Relaxed structures: WSi7C8

In WSi7C8, one C atom in 16 (site 2 of 8) was replaced by B, N or Ge. All runs used one cell of 32 atoms, in which the atoms and the lattice relaxed.

WSi7C8 (Pm), relaxed in r2SCAN:
{"group": "Pm", "cell": {"a": 5.423, "b": 3.068, "c": 10.311, "beta": 90.59}, "sites": [["C", "1a", 0.0011, 0, 0.4992], ["C", "1a", 0.0054, 0, 0.9943], ["C", "1a", 0.3295, 0, 0.7537], ["C", "1a", 0.6838, 0, 0.2381], ["C", "1b", 0.1456, 0.5, 0.2397], ["C", "1b", 0.5011, 0.5, 0.518], ["C", "1b", 0.5053, 0.5, 0.9977], ["C", "1b", 0.834, 0.5, 0.7511], ["Si", "1a", 0.0018, 0, 0.8121], ["Si", "1a", 0.3334, 0, 0.5693], ["Si", "1a", 0.6781, 0, 0.0575], ["Si", "1a", 0.9989, 0, 0.3106], ["Si", "1b", 0.1703, 0.5, 0.0552], ["Si", "1b", 0.5006, 0.5, 0.8125], ["Si", "1b", 0.836, 0.5, 0.5661], ["W", "1b", 0.4751, 0.5, 0.3209]]}

WSi7C8 (Pm), relaxed in PBEsol:
{"group": "Pm", "cell": {"a": 5.418, "b": 3.068, "c": 10.302, "beta": 90.6}, "sites": [["C", "1a", 0.1474, 0, 0.2398], ["C", "1a", 0.5008, 0, 0.5172], ["C", "1a", 0.5047, 0, 0.9976], ["C", "1a", 0.8332, 0, 0.7511], ["C", "1b", 0.0009, 0.5, 0.4993], ["C", "1b", 0.0048, 0.5, 0.9947], ["C", "1b", 0.3288, 0.5, 0.7537], ["C", "1b", 0.6826, 0.5, 0.2388], ["Si", "1a", 0.1703, 0, 0.0555], ["Si", "1a", 0.5, 0, 0.8122], ["Si", "1a", 0.8358, 0, 0.566], ["Si", "1b", 0.001, 0.5, 0.8121], ["Si", "1b", 0.0011, 0.5, 0.3116], ["Si", "1b", 0.3324, 0.5, 0.5691], ["Si", "1b", 0.6773, 0.5, 0.0572], ["W", "1a", 0.4791, 0, 0.3203]]}

B substituting for C (site 2 of 8) in WSi7C8 (Pm), 1 in 16, relaxed in r2SCAN:
32
Lattice="0 -6.208 0 5.4511 -3.104 -0.0203 -0.0386 3.104 10.287" pbc="T T T"
C 5.433 -6.194 -0.005
C 5.433 -3.118 -0.005
C 2.716 -1.552 0.008
Si 2.74 -4.656 1.912
Si 0 -3.099 1.936
Si 2.725 -1.552 1.941
Si 0 -0.005 1.936
C 3.657 -6.202 2.515
C 3.657 -3.11 2.515
B 0.924 -4.656 2.552
C 0.9 -1.552 2.551
Si 3.638 -6.203 4.407
Si 3.638 -3.109 4.407
Si 0.87 -4.656 4.492
Si 0.871 -1.552 4.45
C 2.732 -4.656 5.037
C 2.709 -1.552 4.997
C 5.424 -6.194 5.15
C 5.424 -3.118 5.15
Si 5.383 -6.197 7.045
W 2.746 -4.656 7.038
Si 5.383 -3.115 7.045
W 2.746 -1.552 7.023
C 4.59 -4.656 7.795
C 1.679 -3.101 7.808
C 4.597 -1.552 7.75
C 1.679 -0.003 7.808
Si 4.511 -4.656 9.706
Si 1.743 -3.101 9.712
Si 4.51 -1.552 9.665
Si 1.743 -0.003 9.712
C 2.699 -1.552 10.254

B substituting for C (site 2 of 8) in WSi7C8 (Pm), 1 in 16, relaxed in PBEsol:
32
Lattice="0 -6.2036 0 5.4482 -3.1018 -0.0266 -0.0505 3.1018 10.2725" pbc="T T T"
C 5.429 -6.19 -0.013
C 5.429 -3.115 -0.013
C 2.714 -1.551 0.006
Si 2.743 -4.653 1.904
Si 0.001 -3.096 1.933
Si 2.724 -1.551 1.937
Si 0.001 -0.006 1.933
C 3.657 -6.198 2.506
B 0.929 -4.653 2.55
C 3.657 -3.107 2.506
C 0.902 -1.551 2.546
Si 3.636 -6.199 4.399
Si 3.636 -3.106 4.399
Si 0.868 -1.551 4.445
Si 0.867 -4.653 4.492
C 2.732 -4.653 5.033
C 2.707 -1.551 4.993
C 5.419 -6.189 5.133
C 5.419 -3.116 5.133
Si 5.365 -6.191 7.023
W 2.722 -4.653 7.03
Si 5.365 -3.114 7.023
W 2.724 -1.551 7.013
C 4.578 -1.551 7.729
C 4.568 -4.653 7.777
C 1.666 -3.097 7.794
C 1.666 -0.005 7.794
Si 4.494 -1.551 9.642
Si 4.492 -4.653 9.686
Si 1.73 -3.098 9.698
Si 1.73 -0.004 9.698
C 2.687 -1.551 10.236

N substituting for C (site 2 of 8) in WSi7C8 (Pm), 1 in 16, relaxed in r2SCAN:
32
Lattice="0 -6.1182 0 5.408 -3.0591 -0.0295 -0.0556 3.0591 10.3044" pbc="T T T"
C 5.391 -6.13 0.045
C 2.671 -4.589 0.034
C 5.391 -3.047 0.045
C 2.682 -1.53 0.013
Si 5.373 -6.098 1.894
Si 2.737 -4.589 1.914
Si 5.373 -3.079 1.894
Si 2.699 -1.53 1.908
C 3.618 -6.126 2.529
C 3.618 -3.051 2.529
N 0.869 -4.589 2.558
C 0.892 -1.53 2.561
Si 3.558 -6.121 4.452
Si 0.856 -4.589 4.495
Si 3.558 -3.056 4.452
Si 0.861 -1.53 4.474
C 2.642 -4.589 4.896
C 2.654 -1.53 4.926
C 5.366 -6.121 5.111
C 5.366 -3.057 5.111
W 2.805 -4.589 6.961
W 2.803 -1.53 6.97
Si -0.037 -3.066 7.113
Si -0.037 0.007 7.113
C 4.585 -4.589 7.813
C 1.68 -3.058 7.84
C 4.581 -1.53 7.835
C 1.68 -0.001 7.84
Si 4.435 -4.589 9.696
Si 1.698 -3.061 9.687
Si 4.441 -1.53 9.721
Si 1.698 0.002 9.687

N substituting for C (site 2 of 8) in WSi7C8 (Pm), 1 in 16, relaxed in PBEsol:
32
Lattice="0 -6.112 0 5.4033 -3.056 -0.0349 -0.0658 3.056 10.3039" pbc="T T T"
C 5.382 -6.124 0.036
C 2.665 -4.584 0.035
C 5.382 -3.044 0.036
C 2.676 -1.528 0.014
Si 5.367 -6.092 1.888
Si 2.729 -4.584 1.915
Si 5.367 -3.076 1.888
Si 2.692 -1.528 1.909
C 3.613 -6.121 2.528
C 3.613 -3.047 2.528
N 0.868 -4.584 2.559
C 0.891 -1.528 2.564
Si 3.56 -6.115 4.442
Si 3.56 -3.053 4.442
Si 0.85 -4.584 4.495
Si 0.856 -1.528 4.477
C 2.639 -4.584 4.898
C 2.653 -1.528 4.93
C 5.358 -6.114 5.109
C 5.358 -3.054 5.109
W 2.785 -4.584 6.954
W 2.788 -1.528 6.966
Si -0.038 -3.062 7.103
Si -0.038 0.006 7.103
C 4.567 -4.584 7.802
C 1.683 -3.055 7.835
C 4.565 -1.528 7.827
C 1.683 -0.001 7.835
Si 4.413 -4.584 9.689
Si 1.682 -3.058 9.689
Si 4.419 -1.528 9.718
Si 1.682 0.002 9.689

Ge substituting for C (site 2 of 8) in WSi7C8 (Pm), 1 in 16, relaxed in r2SCAN:
32
Lattice="0 -6.2433 0 5.5268 -3.1217 -0.0466 -0.0881 3.1217 10.4503" pbc="T T T"
C 2.727 -1.561 0.002
Si 5.421 -6.092 1.82
Si 2.949 -4.683 1.814
Si 5.421 -3.273 1.82
Si 2.746 -1.561 1.932
C 3.702 -6.241 2.532
C 3.702 -3.124 2.532
C 0.893 -1.561 2.589
Ge 0.948 -4.683 2.655
Si 3.664 -6.238 4.473
Si 3.664 -3.127 4.473
Si 0.872 -1.561 4.534
Si 0.866 -4.683 4.869
C 2.729 -1.561 5.003
C 2.783 -4.683 5.11
C 5.468 -6.2 5.268
C 5.468 -3.165 5.268
W 2.824 -4.683 7.129
W 2.805 -1.561 7.069
Si 5.445 -6.211 7.195
Si 5.445 -3.154 7.195
C 4.63 -1.561 7.829
C 1.655 -3.115 7.937
C 1.655 -0.007 7.937
C 4.621 -4.683 7.953
Si 4.498 -1.561 9.713
Si 4.493 -4.683 9.841
Si 1.696 -3.125 9.813
Si 1.696 0.003 9.813
C 5.389 -3.088 10.389
C 2.686 -1.561 10.363
C 5.389 -0.034 10.389

Ge substituting for C (site 2 of 8) in WSi7C8 (Pm), 1 in 16, relaxed in PBEsol:
32
Lattice="0 -6.2476 0 5.5165 -3.1238 -0.0502 -0.0949 3.1238 10.4278" pbc="T T T"
C 2.73 -1.562 0.003
Si 5.421 -6.096 1.809
Si 2.966 -4.686 1.806
Si 5.421 -3.276 1.809
Si 2.748 -1.562 1.934
C 3.705 -6.25 2.525
C 3.705 -3.121 2.525
C 0.902 -1.562 2.584
Ge 0.965 -4.686 2.663
Si 3.657 -6.243 4.461
Si 3.657 -3.129 4.461
Si 0.869 -1.562 4.524
Si 0.859 -4.686 4.887
C 2.723 -1.562 5.003
C 2.78 -4.686 5.105
C 5.449 -6.199 5.249
C 5.449 -3.173 5.249
W 2.769 -4.686 7.123
W 2.753 -1.562 7.067
Si 5.405 -6.211 7.163
Si 5.405 -3.16 7.163
C 4.596 -1.562 7.799
C 4.582 -4.686 7.933
C 1.649 -3.115 7.906
C 1.649 -0.009 7.906
Si 4.488 -1.562 9.681
Si 4.481 -4.686 9.816
Si 1.696 -3.127 9.794
Si 1.696 0.003 9.794
C 2.683 -1.562 10.334
C 5.382 -3.091 10.354
C 5.382 -0.033 10.354
